Relaxed structures: Ba3TiFe2O9

One point defect at a time was put into Ba3TiFe2O9: Fe vacancy; Li interstitial. The perfect cell has 30 atoms. Its lattice was held, and the atoms relaxed.

Ba3TiFe2O9 (P-3m1), spin-polarized, relaxed in r2SCAN (VASP):
{"group": "P-3m1", "cell": {"a": 5.601, "c": 6.855}, "sites": [["Ba", "1a", 0, 0, 0], ["Ba", "2d", "1/3", "2/3", 0.6687], ["Fe", "2d", "1/3", "2/3", 0.167], ["O", "3e", 0, 0.5, 0], ["O", "6i", 0.1674, 0.3347, 0.3322], ["Ti", "1b", 0, 0, 0.5]]}

Ba3TiFe2O9 (P-3m1), spin-polarized, relaxed in PBEsol (VASP):
{"group": "P-3m1", "cell": {"a": 5.545, "c": 6.788}, "sites": [["Ba", "1a", 0, 0, 0], ["Ba", "2d", "1/3", "2/3", 0.3311], ["Fe", "2d", "1/3", "2/3", 0.8342], ["O", "3e", 0, 0.5, 0], ["O", "6i", 0.1678, 0.3356, 0.6683], ["Ti", "1b", 0, 0, 0.5]]}

A neutral Fe vacancy in Ba3TiFe2O9 (P-3m1), 30-atom cell, spin-polarized, relaxed in r2SCAN (VASP):
29
Lattice="5.6009 0 0 -2.8004 4.8505 0 0 0 13.7102" pbc="T T T"
Fe 2.8 1.617 1.133
O 1.491 0.861 2.096
O 4.11 0.861 2.096
O 2.8 3.129 2.096
Ba 0 3.234 2.316
Ti 0 0 3.43
O 0 1.527 4.382
O -1.478 4.087 4.382
O 1.478 4.087 4.382
Ba 2.8 1.617 4.703
Ba 0 0 6.735
O 2.8 0.155 7.084
O 1.534 2.348 7.084
O 4.066 2.348 7.084
Fe 2.8 1.617 7.989
Ba 0 3.234 9.085
O 1.386 0.8 9.269
O 4.215 0.8 9.269
O 2.8 3.25 9.269
Ti 0 0 10.172
Ba 2.8 1.617 11.466
O 0 1.703 11.529
O -1.326 3.999 11.529
O 1.326 3.999 11.529
Fe 0 3.234 12.546
Ba 0 0 13.664
O -1.384 2.434 13.678
O 1.384 2.434 13.678
O 0 4.832 13.678

A neutral Fe vacancy in Ba3TiFe2O9 (P-3m1), 30-atom cell, spin-polarized, relaxed in PBEsol (VASP):
29
Lattice="5.5454 0 0 -2.7727 4.8025 0 0 0 13.5769" pbc="T T T"
Fe 2.773 1.601 1.126
O 1.466 0.846 2.082
O 4.08 0.846 2.082
O 2.773 3.11 2.082
Ba 0 3.202 2.302
Ti 0 0 3.401
O 0 1.526 4.356
O -1.451 4.04 4.356
O 1.451 4.04 4.356
Ba 2.773 1.601 4.667
Ba 0 0 6.673
O 2.773 0.139 7.004
O 1.506 2.332 7.004
O 4.039 2.332 7.004
Fe 2.773 1.601 7.917
Ba 0 3.202 8.993
O 1.381 0.797 9.166
O 4.165 0.797 9.166
O 2.773 3.208 9.166
Ti 0 0 10.087
Ba 2.773 1.601 11.353
O 0 1.675 11.405
O -1.322 3.965 11.405
O 1.322 3.965 11.405
Fe 0 3.202 12.429
Ba 0 0 13.532
O -1.371 2.41 13.541
O 1.371 2.41 13.541
O 0 4.785 13.541

A neutral Li interstitial in Ba3TiFe2O9 (P-3m1), 30-atom cell, spin-polarized, relaxed in r2SCAN (VASP):
{"group": "C2/m", "cell": {"a": 9.701, "b": 5.601, "c": 13.71, "beta": 90.0}, "sites": [["Ba", "4i", 0.0126, 0, 0.2481], ["Ba", "4i", 0.1628, 0.5, 0.9159], ["Ba", "4i", 0.1972, 0.5, 0.4006], ["Fe", "4i", 0.1603, 0.5, 0.6691], ["Fe", "4i", 0.1704, 0.5, 0.1608], ["Li", "2d", 0, 0.5, 0.5], ["O", "4i", 0.023, 0.5, 0.2449], ["O", "4i", 0.1659, 0, 0.9144], ["O", "4i", 0.1692, 0, 0.422], ["O", "8j", 0.0727, 0.2603, 0.5839], ["O", "8j", 0.0869, 0.2462, 0.0815], ["O", "8j", 0.2338, 0.26, 0.7492], ["Ti", "2a", 0, 0, 0], ["Ti", "2c", 0, 0, 0.5]]}

A neutral Li interstitial in Ba3TiFe2O9 (P-3m1), 30-atom cell, spin-polarized, relaxed in PBEsol (VASP):
{"group": "C2/m", "cell": {"a": 9.605, "b": 5.545, "c": 13.577, "beta": 90.0}, "sites": [["Ba", "4i", 0.0108, 0, 0.2522], ["Ba", "4i", 0.1637, 0.5, 0.583], ["Ba", "4i", 0.1971, 0.5, 0.0997], ["Fe", "4i", 0.1596, 0.5, 0.8284], ["Fe", "4i", 0.1707, 0.5, 0.3362], ["Li", "2b", 0, 0.5, 0], ["O", "4i", 0.0126, 0.5, 0.2527], ["O", "4i", 0.1662, 0, 0.584], ["O", "4i", 0.1718, 0, 0.0814], ["O", "8j", 0.074, 0.2579, 0.916], ["O", "8j", 0.0862, 0.2503, 0.4169], ["O", "8j", 0.24, 0.2527, 0.7474], ["Ti", "2a", 0, 0, 0], ["Ti", "2c", 0, 0, 0.5]]}
